Relaxed structures: Fe8Pt

Films of Fe8Pt with (100) faces were cut to different thicknesses. Each has the bulk's composition, and bare surfaces. The in-plane lattice was held at the bulk's, and all atoms relaxed.

The (100) surface of Fe8Pt (I4/mmm), 4.3 Å film, spin-polarized, relaxed in PBEsol:
9
Lattice="8.5654 0 0 0 2.8611 0 0 0 15.9651" pbc="T T F"
Fe 0 0 6.44
Fe 2.551 0 6.634
Fe 6.015 0 6.634
Fe 1.275 1.431 7.983
Pt 4.283 1.431 7.983
Fe 7.291 1.431 7.983
Fe 2.551 0 9.331
Fe 6.015 0 9.331
Fe 0 0 9.525

The (100) surface of Fe8Pt (I4/mmm), 8.6 Å film, spin-polarized, relaxed in PBEsol:
18
Lattice="8.5654 0 0 0 2.8611 0 0 0 20.2477" pbc="T T F"
Fe 0 0 6.584
Fe 2.514 0 6.591
Fe 6.051 0 6.591
Pt 4.283 1.431 7.799
Fe 1.353 1.431 8.055
Fe 7.212 1.431 8.055
Fe 2.809 0 9.432
Fe 5.756 0 9.432
Fe 0 0 9.503
Fe 4.283 1.431 10.745
Fe 1.474 1.431 10.816
Fe 7.092 1.431 10.816
Fe 2.93 0 12.192
Fe 5.636 0 12.192
Pt 0 0 12.448
Fe 1.769 1.431 13.657
Fe 4.283 1.431 13.663
Fe 6.797 1.431 13.657

The (100) surface of Fe8Pt (I4/mmm), 12.8 Å film, spin-polarized, relaxed in PBEsol:
27
Lattice="8.5654 0 0 0 2.8611 0 0 0 24.5303" pbc="T T F"
Fe 0 0 6.595
Fe 2.51 0 6.569
Fe 6.055 0 6.569
Pt 4.283 1.431 7.775
Fe 1.368 1.431 8.05
Fe 7.197 1.431 8.05
Fe 2.852 0 9.428
Fe 5.713 0 9.428
Fe 0 0 9.471
Fe 1.518 1.431 10.792
Fe 4.283 1.431 10.839
Fe 7.048 1.431 10.792
Pt 0 0 12.265
Fe 2.89 0 12.265
Fe 5.675 0 12.265
Fe 1.518 1.431 13.739
Fe 4.283 1.431 13.691
Fe 7.048 1.431 13.739
Fe 0 0 15.059
Fe 2.852 0 15.102
Fe 5.713 0 15.102
Fe 1.368 1.431 16.48
Fe 7.197 1.431 16.48
Pt 4.283 1.431 16.755
Fe 0 0 17.936
Fe 2.51 0 17.961
Fe 6.055 0 17.961

The (100) surface of Fe8Pt (I4/mmm), 17.1 Å film, spin-polarized, relaxed in PBEsol:
36
Lattice="8.5654 0 0 0 2.8611 0 0 0 28.8129" pbc="T T F"
Fe 0 0 6.587
Fe 2.511 0 6.558
Fe 6.054 0 6.558
Pt 4.283 1.431 7.767
Fe 1.37 1.431 8.042
Fe 7.195 1.431 8.042
Fe 2.853 0 9.421
Fe 5.712 0 9.421
Fe 0 0 9.463
Fe 1.522 1.431 10.781
Fe 4.283 1.431 10.839
Fe 7.044 1.431 10.781
Pt 0 0 12.253
Fe 2.883 0 12.263
Fe 5.683 0 12.263
Fe 1.479 1.431 13.742
Fe 4.283 1.431 13.677
Fe 7.086 1.431 13.742
Fe 0 0 15.136
Fe 2.804 0 15.071
Fe 5.762 0 15.071
Fe 1.4 1.431 16.55
Fe 7.165 1.431 16.55
Pt 4.283 1.431 16.56
Fe 0 0 17.974
Fe 2.761 0 18.032
Fe 5.805 0 18.032
Fe 4.283 1.431 19.35
Fe 1.429 1.431 19.392
Fe 7.136 1.431 19.392
Fe 2.913 0 20.771
Fe 5.653 0 20.771
Pt 0 0 21.046
Fe 4.283 1.431 22.226
Fe 1.771 1.431 22.255
Fe 6.794 1.431 22.255
